Relaxed structures: Bi4Sb2S2Te7

The amount of Cd in a sheet of Bi4Sb2S2Te7 was varied, by putting it in place of one Bi atom (site 2 of 4) in cells of 30 and 15 atoms. In each cell the atoms and the in-plane lattice relaxed.

A sheet of Bi4Sb2S2Te7, relaxed in r2SCAN (our DFT code):
15
Lattice="11.3562 -0.0049 0 -0.8022 4.1974 0 0 0 20.5599" pbc="T T F"
Te 2.376 0.454 6.587
Te 9.869 1.886 6.562
Te 5.562 3.238 6.669
Sb 0.825 2.333 8.285
Bi 8.107 3.725 8.279
Bi 4.754 0.909 8.482
Te 0.001 0 10.313
Te 7.306 1.396 10.349
S 3.285 2.803 10.287
Bi 2.62 0.501 12.131
Sb 5.559 3.238 12.26
Bi 9.755 1.865 12.418
S 4.932 0.943 13.528
Te 1.03 2.372 13.947
Te 7.897 3.685 14.046

A sheet of Bi4Sb2S2Te7, relaxed in PBEsol (our DFT code):
15
Lattice="11.2148 -0.0046 0 -0.7922 4.1447 0 0 0 20.5599" pbc="T T F"
Te 2.345 0.448 6.629
Te 9.791 1.871 6.59
Te 5.483 3.196 6.671
Bi 8.021 3.681 8.269
Sb 0.858 2.312 8.379
Bi 4.703 0.899 8.495
Te 7.227 1.381 10.349
S 3.208 2.761 10.262
Te 10.41 4.138 10.318
Bi 2.582 0.493 12.108
Sb 5.477 3.195 12.21
Bi 9.624 1.839 12.404
S 4.87 0.931 13.511
Te 1.018 2.343 13.93
Te 7.765 3.632 14.017

A sheet of Bi4Sb2S2Te7, relaxed in r2SCAN+D3(BJ)-ATM (our DFT code):
15
Lattice="11.29 -0.0058 0 -0.7979 4.1747 0 0 0 20.5599" pbc="T T F"
Te 2.363 0.452 6.589
Te 9.812 1.875 6.564
Te 5.528 3.22 6.667
Sb 0.828 2.322 8.297
Bi 8.059 3.704 8.281
Bi 4.726 0.903 8.486
Te 0.002 0 10.312
S 3.253 2.785 10.278
Te 7.263 1.388 10.352
Bi 2.604 0.498 12.123
Sb 5.529 3.22 12.258
Bi 9.7 1.854 12.411
S 4.904 0.937 13.533
Te 1.026 2.36 13.945
Te 7.848 3.664 14.045

A sheet of Bi4Sb2S2Te7, relaxed in TM (VASP):
15
Lattice="11.1608 -0.0075 0 -0.7894 4.1304 0 0 0 20.5599" pbc="T T F"
Te 2.327 0.445 6.574
Te 9.717 1.857 6.562
Te 5.46 3.184 6.642
Sb 0.842 2.302 8.323
Bi 7.968 3.664 8.276
Bi 4.669 0.892 8.476
Te 0.006 0.001 10.304
S 3.193 2.751 10.263
Te 7.174 1.371 10.365
Bi 2.576 0.492 12.124
Sb 5.459 3.184 12.257
Bi 9.588 1.833 12.401
S 4.862 0.929 13.569
Te 1.014 2.335 13.961
Te 7.743 3.62 14.045

A sheet of Bi4Sb2S2Te7, relaxed in HSE06 (VASP):
15
Lattice="11.3027 -0.0009 0 -0.797 4.17 0 0 0 20.5599" pbc="T T F"
Te 2.361 0.451 6.617
Te 9.842 1.881 6.586
Te 5.537 3.22 6.684
Sb 0.828 2.319 8.31
Bi 8.077 3.705 8.286
Bi 4.737 0.905 8.489
Te 7.277 1.391 10.347
S 3.273 2.787 10.291
Te 10.5 4.168 10.313
Bi 2.602 0.497 12.124
Sb 5.528 3.218 12.238
Bi 9.702 1.854 12.409
S 4.911 0.939 13.497
Te 1.019 2.356 13.93
Te 7.849 3.661 14.021

A sheet of Bi4Sb2S2Te7, relaxed in rev-vdW-DF2 (CP2K):
15
Lattice="11.4263 -0.0083 0 -0.8084 4.2298 0 0 0 20.5599" pbc="T T F"
Te 2.4 0.459 6.54
Te 9.945 1.901 6.49
Te 5.589 3.26 6.582
Bi 8.166 3.753 8.218
Sb 0.865 2.357 8.318
Bi 4.797 0.917 8.454
S 3.265 2.816 10.25
Te 10.6 4.218 10.325
Te 7.364 1.407 10.35
Bi 2.628 0.502 12.142
Sb 5.593 3.261 12.27
Bi 9.814 1.876 12.463
S 4.943 0.945 13.596
Te 1.048 2.392 14.018
Te 7.926 3.707 14.126

Cd substituting for Bi (site 2 of 4) in a sheet of Bi4Sb2S2Te7, 12.5% Cd, relaxed in r2SCAN (our DFT code):
30
Lattice="11.4322 0.0222 0 -1.5949 8.3189 0 0 0 20.5599" pbc="T T F"
Te 9.938 1.912 6.495
Te 1.642 4.636 6.546
Te 9.14 6.071 6.508
Te 5.625 3.199 6.67
Te 4.796 7.452 6.692
Te 2.538 0.498 6.771
Sb 0.741 2.304 8.224
Bi 8.122 3.689 8.221
Sb -0.056 6.466 8.221
Bi 4.081 5.103 8.34
Bi 7.309 7.862 8.252
Cd 4.836 0.955 8.56
Te 0.061 0.019 10.185
Te -0.789 4.168 10.233
Te 7.331 1.399 10.29
Te 6.592 5.608 10.324
S 3.525 2.713 10.422
S 2.708 7.046 10.44
Bi 2.599 0.504 12.141
Sb 5.453 3.123 12.13
Bi 1.741 4.634 12.148
Sb 4.678 7.285 12.085
Bi 9.727 1.831 12.555
Bi 8.982 6.014 12.598
S 4.099 5.074 13.425
S 4.886 1.021 13.495
Te 1.002 2.347 13.966
Te 0.261 6.494 13.995
Te 8.074 3.677 14.167
Te 7.284 7.833 14.187

Cd substituting for Bi (site 2 of 4) in a sheet of Bi4Sb2S2Te7, 12.5% Cd, relaxed in PBEsol (our DFT code) (doubtful: this method may have relaxed the cell to another structure than the given one):
30
Lattice="11.1175 -0.0013 0 -1.568 8.2745 0 0 0 20.5599" pbc="T T F"
Te 9.784 1.885 6.599
Te 5.486 3.324 6.568
Te 9.021 6.015 6.615
Te 4.696 7.278 6.583
Te 1.558 4.564 6.687
Te 2.466 0.477 6.888
Cd 4.934 1.008 8.174
Bi 7.954 3.682 8.186
Bi 7.156 7.803 8.185
Sb 0.884 2.321 8.5
Bi 3.949 5.072 8.457
Sb 0.13 6.445 8.498
Te 6.982 1.306 10.22
S 3.191 2.788 10.349
Te 10.26 4.126 10.349
Te 9.512 8.248 10.306
Te 6.42 5.559 10.354
S 2.392 6.828 10.361
Bi 2.513 0.493 12.107
Sb 5.354 3.179 12.126
Bi 1.728 4.605 12.087
Sb 4.588 7.305 12.121
Bi 9.454 1.807 12.439
Bi 8.74 5.985 12.528
S 4.788 1.019 13.484
S 4.031 4.978 13.475
Te 0.879 2.276 13.956
Te 7.651 3.602 14.035
Te 0.234 6.497 13.999
Te 6.842 7.758 14.05

Cd substituting for Bi (site 2 of 4) in a sheet of Bi4Sb2S2Te7, 12.5% Cd, relaxed in r2SCAN+D3(BJ)-ATM (our DFT code):
30
Lattice="11.3205 0.0175 0 -1.5827 8.2719 0 0 0 20.5599" pbc="T T F"
Te 9.857 1.889 6.504
Te 9.071 6.025 6.516
Te 1.621 4.595 6.555
Te 5.56 3.17 6.676
Te 4.737 7.403 6.691
Te 2.517 0.49 6.777
Bi 8.043 3.674 8.217
Bi 7.24 7.815 8.239
Sb 0.758 2.294 8.257
Sb -0.026 6.43 8.253
Bi 4.031 5.068 8.365
Cd 4.778 0.935 8.587
Te 0.051 0.008 10.208
Te 7.256 1.374 10.289
Te -0.79 4.139 10.253
Te 6.53 5.557 10.323
S 3.458 2.709 10.408
S 2.643 7.006 10.42
Bi 2.573 0.495 12.124
Sb 5.426 3.147 12.131
Bi 1.738 4.607 12.134
Sb 4.649 7.302 12.1
Bi 9.637 1.825 12.524
Bi 8.889 5.986 12.563
S 4.081 5.029 13.438
S 4.874 0.986 13.488
Te 0.989 2.334 13.968
Te 0.253 6.459 13.992
Te 7.945 3.651 14.132
Te 7.152 7.785 14.15

Cd substituting for Bi (site 2 of 4) in a sheet of Bi4Sb2S2Te7, 12.5% Cd, relaxed in TM (VASP):
30
Lattice="11.0848 -0.0123 0 -1.5713 8.2213 0 0 0 20.5599" pbc="T T F"
Te 9.68 1.863 6.532
Te 1.546 4.558 6.574
Te 8.929 5.944 6.562
Te 5.415 3.142 6.652
Te 4.585 7.326 6.654
Te 2.414 0.471 6.758
Bi 7.878 3.645 8.196
Bi 7.089 7.738 8.191
Sb 0.816 2.304 8.337
Bi 3.911 5.03 8.399
Sb 0.077 6.414 8.391
Cd 4.673 0.913 8.545
Te 0.003 0.002 10.259
Te 7.066 1.287 10.305
Te 10.259 4.097 10.313
S 2.414 6.914 10.296
S 3.302 2.686 10.354
Te 6.37 5.518 10.362
Bi 2.531 0.484 12.097
Bi 1.735 4.563 12.105
Sb 5.368 3.148 12.159
Sb 4.606 7.304 12.153
Bi 9.462 1.808 12.449
Bi 8.738 5.939 12.486
S 4.808 1.025 13.529
S 4.05 4.879 13.505
Te 0.944 2.307 13.976
Te 0.271 6.418 14.006
Te 7.685 3.597 14.068
Te 6.863 7.703 14.07

Cd substituting for Bi (site 2 of 4) in a sheet of Bi4Sb2S2Te7, 12.5% Cd, relaxed in HSE06 (VASP):
30
Lattice="11.3954 0.0353 0 -1.5801 8.2446 0 0 0 20.5599" pbc="T T F"
Te 9.92 1.913 6.508
Te 9.129 6.039 6.525
Te 1.645 4.602 6.562
Te 5.625 3.187 6.66
Te 4.807 7.384 6.679
Te 2.535 0.496 6.79
Sb 0.737 2.288 8.233
Bi 8.102 3.666 8.234
Sb -0.049 6.406 8.237
Bi 4.089 5.063 8.335
Bi 7.295 7.799 8.261
Cd 4.852 0.959 8.541
Te 0.052 0.021 10.183
Te 10.597 4.161 10.245
Te 7.306 1.407 10.285
Te 6.574 5.566 10.314
S 3.514 2.709 10.435
S 2.706 6.97 10.452
Bi 2.578 0.495 12.147
Sb 5.414 3.09 12.112
Bi 1.729 4.594 12.145
Sb 4.643 7.21 12.076
Bi 9.711 1.829 12.556
Bi 8.961 5.976 12.589
S 4.071 5.048 13.404
S 4.856 0.997 13.469
Te 0.996 2.324 13.964
Te 0.249 6.438 13.986
Te 8.087 3.662 14.169
Te 7.287 7.777 14.189

Cd substituting for Bi (site 2 of 4) in a sheet of Bi4Sb2S2Te7, 12.5% Cd, relaxed in rev-vdW-DF2 (CP2K):
30
Lattice="11.3722 0.0047 0 -1.5994 8.3838 0 0 0 20.5599" pbc="T T F"
Te 9.95 1.896 6.456
Te 1.627 4.644 6.528
Te 9.154 6.095 6.453
Te 5.569 3.215 6.599
Te 4.738 7.477 6.609
Te 2.554 0.496 6.691
Bi 8.118 3.723 8.142
Bi 7.307 7.917 8.153
Sb 0.877 2.336 8.334
Sb 0.074 6.543 8.304
Bi 4.019 5.122 8.426
Cd 4.753 0.922 8.601
Te 7.237 1.367 10.264
S 3.316 2.746 10.283
Te 10.541 4.195 10.312
Te 6.568 5.607 10.34
S 2.507 7.054 10.302
Te 9.756 8.376 10.295
Bi 2.589 0.498 12.119
Bi 1.777 4.675 12.123
Sb 5.534 3.236 12.231
Sb 4.737 7.439 12.212
Bi 9.702 1.857 12.46
Bi 8.959 6.066 12.527
S 4.902 0.965 13.588
S 4.106 5.089 13.567
Te 0.975 2.362 14.019
Te 7.876 3.67 14.147
Te 0.262 6.558 14.05
Te 7.08 7.878 14.152

Cd substituting for Bi (site 2 of 4) in a sheet of Bi4Sb2S2Te7, 25% Cd, relaxed in r2SCAN (our DFT code) (doubtful):
15
Lattice="11.315 0.026 0 -0.7879 4.1226 0 0 0 20.5599" pbc="T T F"
Te 6.006 3.284 6.107
Te 10.125 1.935 6.606
Te 2.651 0.507 6.936
Cd 5.285 1.01 7.771
Bi 8.137 3.692 8.131
Sb 0.938 2.316 8.535
Te 6.969 1.332 10.057
Te 10.484 4.14 10.321
S 3.145 2.738 10.672
Sb 5.246 3.139 12.094
Bi 2.42 0.462 12.273
Bi 9.53 1.821 12.711
S 4.793 0.916 13.518
Te 0.743 2.279 14.185
Te 7.745 3.617 14.226

Cd substituting for Bi (site 2 of 4) in a sheet of Bi4Sb2S2Te7, 25% Cd, relaxed in PBEsol (our DFT code):
15
Lattice="11.1665 0.0275 0 -0.7769 4.065 0 0 0 20.5599" pbc="T T F"
Te 5.89 3.233 6.166
Te 10.05 1.921 6.636
Te 2.632 0.503 7.035
Cd 5.238 1.001 7.868
Bi 8.091 3.653 8.108
Sb 1.02 2.302 8.688
Te 6.933 1.325 10.119
Te 10.286 4.073 10.365
S 3.034 2.687 10.579
Sb 5.255 3.111 12.1
Bi 2.385 0.456 12.219
Bi 9.381 1.793 12.55
S 4.728 0.904 13.505
Te 0.676 2.236 14.119
Te 7.518 3.544 14.086

Cd substituting for Bi (site 2 of 4) in a sheet of Bi4Sb2S2Te7, 25% Cd, relaxed in r2SCAN+D3(BJ)-ATM (our DFT code):
15
Lattice="11.2349 0.0219 0 -0.7838 4.1009 0 0 0 20.5599" pbc="T T F"
Te 5.923 3.257 6.15
Te 10.072 1.925 6.62
Te 2.635 0.504 6.979
Cd 5.245 1.002 7.855
Bi 8.097 3.673 8.117
Sb 0.972 2.311 8.6
Te 6.955 1.329 10.104
Te 10.377 4.109 10.339
S 3.106 2.719 10.606
Sb 5.249 3.129 12.09
Bi 2.405 0.46 12.231
Bi 9.456 1.807 12.64
S 4.755 0.909 13.505
Te 0.728 2.264 14.146
Te 7.634 3.584 14.16

Cd substituting for Bi (site 2 of 4) in a sheet of Bi4Sb2S2Te7, 25% Cd, relaxed in rev-vdW-DF2 (CP2K):
15
Lattice="11.3619 0.0221 0 -0.7927 4.1475 0 0 0 20.5599" pbc="T T F"
Te 5.848 3.267 6.222
Te 10.14 1.938 6.5
Te 2.635 0.504 6.874
Cd 5.182 0.99 8.037
Bi 8.189 3.715 8.053
Sb 0.98 2.337 8.554
Te 7.098 1.357 10.165
Te 10.455 4.148 10.352
S 3.175 2.756 10.486
Bi 2.493 0.477 12.143
Sb 5.411 3.184 12.193
Bi 9.61 1.837 12.617
S 4.802 0.918 13.59
Te 0.809 2.304 14.138
Te 7.727 3.626 14.217
